Magnetic moments of GdPd2Al (Pnma)

The starting structure is that of GdPd2Ga (Pnma), with Ga replaced by Al.

VASP relaxed the atoms and the lattice in PBE+U, with PBE PAW potentials (Al, Pd, Gd), a 520 eV cutoff, Gaussian smearing of 0.1 eV, U = 6 eV on Gd f and 4×4×5 k-points along the computed cell's own vectors. The spins are collinear and spin–orbit coupling is left out, so no moment has an orbital part. An atom's moment is the part within a sphere round it, so the atoms' moments needn't add up to the cell's. In a test, a search of spin orders like the one below ended with antiparallel spins for three in four known antiferromagnets, and with parallel ones for seven in eight ferromagnets.

Computing times, on virtual CPUs of a shared server
Method | k-points | Work | Runs | Total CPU time
PBE+U (VASP) | 4×4×5 | 1 cell of 16 atoms, relaxed | 4 | 12 h
A total includes any relaxation, mostly from another method's geometry, and further runs for band edges, spin states, other properties or references, whose cells and meshes can differ.

The PBE+U formation energy is against the pure elements, each relaxed by the same method, and has no fitted corrections. In a test on known compounds, such values lay typically 0.05 eV per atom from measured enthalpies, and over 0.18 in one case of ten. It doesn't show whether the crystal is stable against other compounds.

Property | Method and value
Net spin moment of the 16-atom cell | PBE+U gives 29.24 μB
Formation energy | PBE+U gives −0.885 eV/atom
Volume | PBE+U gives 19.02 Å³ per atom

In PBE+U the state given has parallel spins, and no gap or one of under 0.1 eV. Its spins started with sizes of 7 μB on Gd. The crystal was first relaxed from a start with parallel spins, and two other patterns of signs were then tried at that geometry. The first state is the one given. The nearest other had antiparallel spins that cancel, and lay 3 meV per atom of Gd above it. So small a difference leaves the true order open. The relaxation kept the symmetry of the atoms and their starting spins. Any distortions of under 0.02 Å were then averaged out.

The crystal is orthorhombic, Pnma (No. 62), with a = 7.402 Å, b = 7.083 Å, c = 5.804 Å. These and the sites are of the conventional cell, and the computed one has 16 atoms.

Element | Site | Position | Spin moment in PBE+U (μB)
Al | 4c | 0.3836, 1/4, 0.1499 | 0.00
Pd | 8d | 0.1806, 0.0518, 0.4125 | 0.00
Gd | 4c | 0.0290, 1/4, 0.8490 | 6.93